Tetragonal K2OsMoO6 from first principles

K2OsMoO6 was modelled from K2RuMoO6 (P4/mmm; itself made from KNbO3 by substitution) by replacing Ru by Os.

PBE: plane-wave DFT, gave the structure
PET-OMat-S: machine-learned potential, relaxed for itself
r2SCAN: meta-GGA DFT, relaxed for itself

Computing times, on virtual CPUs of a shared Intel Xeon (Granite Rapids) server
Method | k-points | One run
PBE | 7×7×4 | 33 s on 1 CPU
r2SCAN | 7×7×4 | 20 s on 1 CPU
HSE06 | 4×4×2 | 3.5 min on 1 CPU
PET-OMat-S | n/a | under 1 s on 1 CPU
One run is the wall time to compute the 10-atom cell from scratch, at fixed geometry with those k-points, plus any analysis of its bands, orbitals and charges, which differs between methods.

The density of states is a broadened average over interpolated bands, and can be 20% or more from the value at the Fermi level itself.

Tetragonal, P4/mmm (No. 123), with a = 3.935 Å, c = 7.853 Å
O 2h (1/2, 1/2, 0.244), 2f (0, 1/2, 0), 2e (0, 1/2, 1/2)
K 2g (0, 0, 0.252)
Mo 1c (1/2, 1/2, 0)
Os 1d (1/2, 1/2, 1/2)

Property | Method and value
Formation energy (eV/atom) | PBE gives −1.658, r2SCAN gives −1.847
Volume per atom (Å³) | PBE gives 12.16, PET-OMat-S gives 12.28, r2SCAN gives 11.86
Bulk modulus (GPa) | PBE gives 189, PET-OMat-S gives 174
Density of states at E_F (states/eV per atom) | PBE gives 0.29, r2SCAN gives 0.27
Shear modulus (GPa) | PBE gives 110, PET-OMat-S gives 106
Debye temperature from elasticity (K) | PBE gives 603, PET-OMat-S gives 591

It has no band gap in PBE, and the states at the Fermi level are mainly Os d and O p.

At 0 K, PET-OMat-S finds it unstable, with imaginary vibration in a supercell of 40 atoms (down to 585i cm⁻¹).